Relaxed structures: Pb2Sn4S3Se3

Films of Pb2Sn4S3Se3 with (110) faces were cut to different thicknesses. Each has the bulk's composition, and bare surfaces. Indices refer to the conventional cell of the ordered crystal (P2/m). On the hexagonal axes of the simpler crystal in which S and Se aren't told apart, (110) is of the type {10-10}. The in-plane lattice was held at the bulk's, and all atoms relaxed.

Pb2Sn4S3Se3 (P2/m), relaxed in r2SCAN:
{"group": "P2/m", "cell": {"a": 7.306, "b": 4.224, "c": 10.348, "beta": 90.04}, "sites": [["Pb", "1a", 0, 0, 0], ["Pb", "1e", 0.5, 0.5, 0], ["S", "1h", 0.5, 0.5, 0.5], ["S", "2m", 0.3337, 0, 0.8296], ["Se", "1c", 0, 0, 0.5], ["Se", "2n", 0.1671, 0.5, 0.1775], ["Sn", "2m", 0.3435, 0, 0.3397], ["Sn", "2n", 0.1767, 0.5, 0.6668]]}

Pb2Sn4S3Se3 (P2/m), relaxed in r2SCAN+rVV10:
{"group": "P2/m", "cell": {"a": 7.264, "b": 4.2, "c": 10.293, "beta": 90.04}, "sites": [["Pb", "1a", 0, 0, 0], ["Pb", "1e", 0.5, 0.5, 0], ["S", "1h", 0.5, 0.5, 0.5], ["S", "2m", 0.3336, 0, 0.8297], ["Se", "1c", 0, 0, 0.5], ["Se", "2n", 0.1671, 0.5, 0.1778], ["Sn", "2m", 0.3437, 0, 0.3397], ["Sn", "2n", 0.1768, 0.5, 0.6668]]}

The (110) surface of Pb2Sn4S3Se3 (P2/m), 3.6 Å film, relaxed in r2SCAN:
12
Lattice="10.3507 -0.0017 0 -0.0096 8.4374 0 0 0 15.4845" pbc="T T F"
Sn 4.102 8.376 6.191
Sn 3.773 4.309 6.575
S 1.776 8.432 6.933
Se 8.366 8.425 7.096
Pb 0 2.114 7.742
Se 5.175 2.114 7.742
Pb -0.005 6.333 7.742
S 5.17 6.332 7.742
Se 1.975 4.239 8.389
S 8.565 4.233 8.552
Sn 6.567 8.355 8.91
Sn 6.238 4.289 9.294

The (110) surface of Pb2Sn4S3Se3 (P2/m), 3.6 Å film, relaxed in PBEsol:
12
Lattice="10.2367 -0.0069 0 -0.0137 8.3264 0 0 0 15.4845" pbc="T T F"
Sn 4.074 8.258 6.191
Sn 3.698 4.253 6.596
S 1.719 8.322 6.869
Se 8.276 8.309 7.031
Pb -0.001 2.087 7.742
Se 5.117 2.083 7.742
Pb -0.008 6.25 7.742
S 5.11 6.246 7.742
Se 1.944 4.184 8.453
S 8.501 4.171 8.616
Sn 6.522 8.24 8.888
Sn 6.146 4.235 9.293

The (110) surface of Pb2Sn4S3Se3 (P2/m), 3.6 Å film, relaxed in r2SCAN+rVV10:
12
Lattice="10.2908 0.002 0 -0.0065 8.3918 0 0 0 15.4845" pbc="T T F"
Sn 4.103 8.331 6.18
Sn 3.735 4.288 6.582
S 1.775 8.386 6.92
Se 8.313 8.384 7.058
Pb 0 2.103 7.742
Se 5.146 2.104 7.742
Pb -0.003 6.299 7.742
S 5.143 6.3 7.742
Se 1.972 4.216 8.426
S 8.51 4.214 8.564
Sn 6.55 8.312 8.903
Sn 6.182 4.269 9.304

The (110) surface of Pb2Sn4S3Se3 (P2/m), 7.2 Å film, relaxed in r2SCAN:
24
Lattice="10.3507 -0.0017 0 -0.0096 8.4374 0 0 0 19.0924" pbc="T T F"
Se 8.65 0.001 6.319
S 8.753 4.245 6.493
Sn 3.16 4.304 6.956
Sn 3.066 8.378 7.049
Pb 10.225 2.137 7.257
Pb 10.196 6.337 7.367
Se 4.666 2.11 7.61
S 4.568 6.353 7.668
Sn 7.065 4.251 8.555
Sn 6.993 8.425 8.573
Se 1.765 4.228 9.387
S 1.861 8.434 9.435
Se 8.584 2.113 9.706
S 8.479 6.345 9.657
Sn 3.284 2.09 10.537
Sn 3.347 6.354 10.519
S 5.772 8.426 11.424
Se 5.684 4.232 11.482
Pb 0.154 0.004 11.726
Pb 0.125 4.205 11.835
Sn 7.274 6.401 12.044
Sn 7.19 2.037 12.137
S 1.597 2.097 12.6
Se 1.7 6.34 12.774

The (110) surface of Pb2Sn4S3Se3 (P2/m), 7.2 Å film, relaxed in PBEsol:
24
Lattice="10.2367 -0.0069 0 -0.0137 8.3264 0 0 0 19.0924" pbc="T T F"
Se 8.682 -0.006 6.302
S 8.783 4.182 6.476
Sn 3.162 4.255 7.082
Sn 3.064 8.259 7.161
Pb 0.012 2.107 7.273
Pb 10.216 6.251 7.38
Se 4.665 2.081 7.797
S 4.59 6.271 7.858
Sn 7.033 4.195 8.504
Sn 6.956 8.302 8.522
Se 1.678 4.17 9.42
S 1.762 8.323 9.459
S 8.457 6.257 9.633
Se 8.555 2.083 9.672
Sn 3.199 2.058 10.589
Sn 3.263 6.277 10.57
S 5.628 8.308 11.234
Se 5.567 4.172 11.296
Pb 0.016 0.002 11.713
Pb 10.221 4.146 11.82
Sn 7.155 6.32 11.932
Sn 7.071 1.998 12.01
S 1.45 2.071 12.617
Se 1.551 6.259 12.791

The (110) surface of Pb2Sn4S3Se3 (P2/m), 7.2 Å film, relaxed in r2SCAN+rVV10:
24
Lattice="10.2908 0.002 0 -0.0065 8.3918 0 0 0 19.0924" pbc="T T F"
Se 8.612 0.003 6.338
S 8.727 4.223 6.508
Sn 3.149 4.281 6.963
Sn 3.058 8.337 7.051
Pb 10.203 2.121 7.278
Pb 10.176 6.309 7.384
Se 4.661 2.099 7.635
S 4.564 6.321 7.682
Sn 7.032 4.234 8.554
Sn 6.957 8.378 8.58
S 1.834 0 9.42
Se 1.745 4.206 9.382
Se 8.547 2.105 9.711
S 8.458 6.311 9.673
Sn 3.26 2.077 10.539
Sn 3.329 6.325 10.512
S 5.722 8.381 11.41
Se 5.631 4.211 11.457
Pb 0.116 0.002 11.708
Pb 0.089 4.19 11.814
Sn 7.228 6.365 12.041
Sn 7.143 2.03 12.129
S 1.565 2.088 12.585
Se 1.68 6.308 12.755

The (110) surface of Pb2Sn4S3Se3 (P2/m), 10.8 Å film, relaxed in r2SCAN:
36
Lattice="10.3507 -0.0017 0 -0.0096 8.4374 0 0 0 22.7003" pbc="T T F"
Se 8.483 8.427 6.406
S 8.664 4.238 6.565
Sn 3.441 4.298 6.881
Sn 3.273 8.387 6.952
Pb 10.227 2.115 7.267
Pb 10.242 6.343 7.338
Se 4.932 2.076 7.771
S 4.798 6.383 7.796
Sn 7.213 4.303 8.669
Sn 7.102 8.375 8.689
Se 1.814 4.213 8.995
S 1.847 0.009 9.059
Se 8.741 2.112 9.811
S 8.833 6.333 9.784
Sn 3.543 2.054 10.28
Sn 3.554 6.399 10.27
Pb 0.004 0.01 11.35
S 5.179 0.009 11.35
Pb -0.001 4.229 11.35
Se 5.175 4.228 11.35
Sn 6.795 2.057 12.431
Sn 6.806 6.402 12.421
S 1.516 2.123 12.916
Se 1.608 6.344 12.889
S 8.512 0.009 13.641
Se 8.536 4.243 13.705
Sn 3.248 0.081 14.011
Sn 3.136 4.152 14.031
S 5.552 2.072 14.904
Se 5.418 6.38 14.929
Pb 0.107 2.113 15.363
Pb 0.122 6.341 15.433
Sn 7.076 0.069 15.748
Sn 6.909 4.157 15.82
S 1.686 4.218 16.136
Se 1.866 0.029 16.295

The (110) surface of Pb2Sn4S3Se3 (P2/m), 10.8 Å film, relaxed in PBEsol:
36
Lattice="10.2367 -0.0069 0 -0.0137 8.3264 0 0 0 22.7003" pbc="T T F"
Se 8.349 8.308 6.499
S 8.524 4.176 6.66
Sn 3.39 4.247 6.9
Sn 3.227 8.261 6.983
Pb 10.085 2.078 7.361
Pb 10.085 6.256 7.447
Se 4.905 2.054 7.766
S 4.802 6.29 7.807
Sn 7.01 4.234 8.742
Sn 6.917 8.255 8.774
Se 1.782 4.159 9.037
S 1.809 0.005 9.101
Se 8.576 2.078 9.901
S 8.639 6.249 9.903
Sn 3.461 2.027 10.299
Sn 3.484 6.31 10.283
Pb 0.004 0.01 11.35
S 5.122 0.007 11.35
Pb -0.003 4.173 11.35
Se 5.116 4.17 11.35
Sn 6.747 2.029 12.417
Sn 6.77 6.313 12.401
S 1.592 2.09 12.798
Se 1.655 6.261 12.8
S 8.435 0.008 13.599
Se 8.449 4.181 13.663
Sn 3.315 0.084 13.927
Sn 3.222 4.105 13.959
S 5.429 2.049 14.893
Se 5.326 6.285 14.934
Pb 0.146 2.083 15.253
Pb 0.146 6.262 15.34
Sn 7.005 0.078 15.717
Sn 6.841 4.092 15.8
S 1.708 4.163 16.041
Se 1.882 0.031 16.201

The (110) surface of Pb2Sn4S3Se3 (P2/m), 10.8 Å film, relaxed in r2SCAN+rVV10:
36
Lattice="10.2908 0.002 0 -0.0065 8.3918 0 0 0 22.7003" pbc="T T F"
Se 8.42 8.385 6.436
S 8.596 4.218 6.593
Sn 3.414 4.277 6.887
Sn 3.254 8.346 6.96
Pb 10.167 2.104 7.291
Pb 10.181 6.314 7.362
Se 4.911 2.072 7.786
S 4.784 6.349 7.804
Sn 7.138 4.283 8.692
Sn 7.035 8.33 8.719
Se 1.8 4.194 9.011
S 1.826 0.012 9.069
Se 8.675 2.104 9.834
S 8.767 6.304 9.813
Sn 3.504 2.046 10.296
Sn 3.522 6.365 10.28
Pb 0.004 0.01 11.35
S 5.149 0.011 11.35
Pb 0.001 4.206 11.35
Se 5.146 4.207 11.35
Sn 6.77 2.049 12.421
Sn 6.788 6.367 12.404
S 1.525 2.11 12.887
Se 1.617 6.31 12.866
S 8.473 0.01 13.631
Se 8.492 4.22 13.69
Sn 3.258 0.084 13.981
Sn 3.155 4.131 14.008
S 5.509 2.065 14.897
Se 5.381 6.342 14.914
Pb 0.111 2.1 15.339
Pb 0.125 6.31 15.409
Sn 7.038 0.068 15.74
Sn 6.878 4.137 15.814
S 1.696 4.195 16.108
Se 1.872 0.029 16.264
